Relaxed structures: Hf4PtS10

Sheets with different numbers of layers were taken from layered Hf4PtS10, stacked as in the bulk. Each sheet stands free in vacuum, and its atoms and in-plane lattice relaxed.

Hf4PtS10 (C2/m), relaxed in rVV10:
{"group": "C2/m", "cell": {"a": 21.721, "b": 3.658, "c": 8.649, "beta": 104.89}, "sites": [["Hf", "4i", 0.0965, 0, 0.3089], ["Hf", "4i", 0.2003, 0.5, 0.1081], ["Pt", "2d", 0, 0.5, 0.5], ["S", "4i", 0.0122, 0.5, 0.2238], ["S", "4i", 0.0772, 0, 0.5882], ["S", "4i", 0.1158, 0, 0.0273], ["S", "4i", 0.1823, 0.5, 0.3889], ["S", "4i", 0.214, 0.5, 0.8192]]}

A sheet of Hf4PtS10 (C2/m), 1 layer, relaxed in r2SCAN+D3(BJ):
15
Lattice="15.4515 -0.0021 0 -0.4235 3.5948 0 0 0 15.964" pbc="T T F"
S 1.043 1.945 6.451
S 13.115 3.367 6.486
S 3.996 0.471 6.633
S 10.199 1.201 6.558
S 6.861 2.631 6.619
Hf 0.209 0.025 7.877
Hf 12.318 1.451 7.955
Pt 2.917 2.166 7.982
Hf 8.968 2.879 8.009
Hf 6.049 0.713 8.087
S 2.261 0.266 9.331
S 14.425 1.699 9.345
S 11.086 3.128 9.406
S 8.17 0.962 9.478
S 4.791 2.387 9.513

A sheet of Hf4PtS10 (C2/m), 1 layer, relaxed in rVV10:
15
Lattice="15.6059 -0.0046 0 -0.4283 3.6355 0 0 0 15.964" pbc="T T F"
S 1.042 1.966 6.419
S 10.299 1.213 6.543
S 13.241 3.403 6.467
S 4.052 0.477 6.606
S 6.929 2.659 6.61
Hf 0.21 0.025 7.867
Hf 12.44 1.465 7.955
Pt 2.946 2.19 7.982
Hf 9.057 2.91 8.009
Hf 6.11 0.72 8.097
S 2.268 0.267 9.358
S 14.569 1.716 9.354
S 11.199 3.162 9.421
S 8.256 0.973 9.497
S 4.849 2.414 9.545

A sheet of Hf4PtS10 (C2/m), 2 layers, relaxed in r2SCAN+D3(BJ):
30
Lattice="15.4559 0.0002 0 -0.4231 3.5912 0 0 0 21.8137" pbc="T T F"
S 10.246 1.207 6.493
S 1.007 1.939 6.494
S 6.869 2.63 6.51
S 13.138 3.368 6.514
S 3.954 0.466 6.609
Hf 0.209 0.025 7.943
Hf 8.974 2.878 7.911
Hf 6.063 0.714 7.986
Hf 12.323 1.452 7.962
Pt 2.908 2.163 7.981
S 2.286 0.269 9.359
S 8.175 0.963 9.368
S 14.401 1.697 9.391
S 4.841 2.391 9.433
S 11.046 3.122 9.387
S 4.343 0.512 12.445
S 1.049 1.944 12.426
S 7.254 2.675 12.38
S 13.15 3.37 12.423
S 10.233 1.205 12.455
Hf 6.455 0.76 13.828
Pt 9.187 2.903 13.832
Hf 0.196 0.023 13.851
Hf 12.31 1.45 13.87
Hf 3.122 2.188 13.903
S 8.564 1.009 15.205
S 2.272 0.268 15.321
S 14.414 1.698 15.3
S 5.226 2.436 15.303
S 11.088 3.127 15.319

A sheet of Hf4PtS10 (C2/m), 2 layers, relaxed in rVV10:
30
Lattice="15.6257 -0.0014 0 -0.4281 3.6339 0 0 0 21.8137" pbc="T T F"
S 10.36 1.22 6.488
S 0.998 1.96 6.494
S 6.943 2.66 6.502
S 13.276 3.406 6.522
S 4.001 0.471 6.599
Hf 9.069 2.91 7.914
Hf 0.207 0.024 7.967
Hf 6.129 0.722 7.996
Hf 12.454 1.467 7.983
Pt 2.934 2.188 8.005
S 2.294 0.27 9.416
S 8.266 0.974 9.39
S 14.551 1.714 9.429
S 11.158 3.157 9.422
S 4.911 2.421 9.472
S 7.316 2.704 12.342
S 4.39 0.517 12.424
S 10.362 1.221 12.397
S 1.069 1.968 12.392
S 13.303 3.409 12.384
Hf 0.202 0.024 13.83
Hf 6.527 0.769 13.817
Hf 12.449 1.467 13.846
Pt 9.294 2.937 13.808
Hf 3.159 2.214 13.9
S 8.655 1.02 15.215
S 2.296 0.27 15.326
S 14.578 1.717 15.292
S 5.285 2.465 15.311
S 11.229 3.165 15.32
